Relaxed structures: InAlN2

In InAlN2, every In atom was replaced by B, Ga or Y. Each began in the structure of InAlN2, and the atoms and the lattice relaxed within its symmetry.

YAlN2 (P3m1), held on the lattice of InAlN2, relaxed in PBEsol (Quantum ESPRESSO):
{"group": "P3m1", "cell": {"a": 3.307, "c": 5.454}, "sites": [["Al", "1a", 0, 0, 0.5056], ["N", "1a", 0, 0, 0.841], ["N", "1c", "2/3", "1/3", 0.4147], ["Y", "1c", "2/3", "1/3", 0.9987]]}

YAlN2 (P3m1), held on the lattice of InAlN2, relaxed in PBE (VASP):
{"group": "P3m1", "cell": {"a": 3.336, "c": 5.499}, "sites": [["Al", "1a", 0, 0, 0.5065], ["N", "1a", 0, 0, 0.8408], ["N", "1c", "2/3", "1/3", 0.4145], ["Y", "1c", "2/3", "1/3", 0.9982]]}
